Relaxed structures: Ga3SbAs2

The amount of Ge in Ga3SbAs2 was varied, by putting it in place of one Sb atom (site 1 of 2) in cells of 48 and 24 atoms. In each cell the atoms and the lattice relaxed.

Ge substituting for Sb (site 1 of 2) in Ga3SbAs2 (P3m1), 12.5% Ge, spin-polarized, relaxed in PBEsol:
{"group": "P3m1", "cell": {"a": 8.18, "c": 20.177}, "sites": [["As", "1a", 0, 0, 0.2011], ["As", "1b", "1/3", "2/3", 0.8809], ["As", "1c", "2/3", "1/3", 0.0405], ["As", "1c", "2/3", "1/3", 0.543], ["As", "3d", 0.0001, 0.5001, 0.2011], ["As", "3d", 0.1661, 0.3321, 0.544], ["As", "3d", 0.1666, 0.3332, 0.0409], ["As", "3d", 0.3298, 0.1649, 0.8803], ["Ga", "1a", 0, 0, 0.3216], ["Ga", "1a", 0, 0, 0.8353], ["Ga", "1b", "1/3", "2/3", 0.0022], ["Ga", "1b", "1/3", "2/3", 0.5068], ["Ga", "1c", "2/3", "1/3", 0.162], ["Ga", "1c", "2/3", "1/3", 0.6644], ["Ga", "3d", 0.0008, 0.5004, 0.3217], ["Ga", "3d", 0.1559, 0.3117, 0.6655], ["Ga", "3d", 0.1667, 0.3333, 0.1622], ["Ga", "3d", 0.3326, 0.1663, 0.5048], ["Ga", "3d", 0.3328, 0.1664, 0.0017], ["Ga", "3d", 0.501, 0.002, 0.8432], ["Ge", "1a", 0, 0, 0.7138], ["Sb", "1b", "1/3", "2/3", 0.3747], ["Sb", "3d", 0.0049, 0.5024, 0.7123], ["Sb", "3d", 0.3335, 0.1668, 0.3734]]}

Ge substituting for Sb (site 1 of 2) in Ga3SbAs2 (P3m1), 25% Ge, relaxed in PBEsol:
24
Lattice="2.0361 -3.5266 0 -4.0722 0 0 0 0 -40.3833" pbc="T T T"
As 0 0 -38.011
Ga -2.036 -1.176 -37.229
Sb -2.036 -1.176 -34.582
Ga 0 -2.351 -33.546
As 0 -2.351 -31.109
Ga 0 0 -30.318
Sb 0 0 -27.679
Ga -2.036 -1.176 -26.625
As -2.036 -1.176 -24.201
Ga 0 -2.351 -23.395
As 0 -2.351 -20.959
Ga 0 0 -20.153
As 0 0 -17.716
Ga -2.036 -1.176 -16.88
Ge -2.036 -1.176 -14.432
Ga 0 -2.351 -13.537
As 0 -2.351 -11.074
Ga 0 0 -10.282
Sb 0 0 -7.614
Ga -2.036 -1.176 -6.56
As -2.036 -1.176 -4.117
Ga 0 -2.351 -3.333
As 0 -2.351 -0.873
Ga 0 0 -0.088
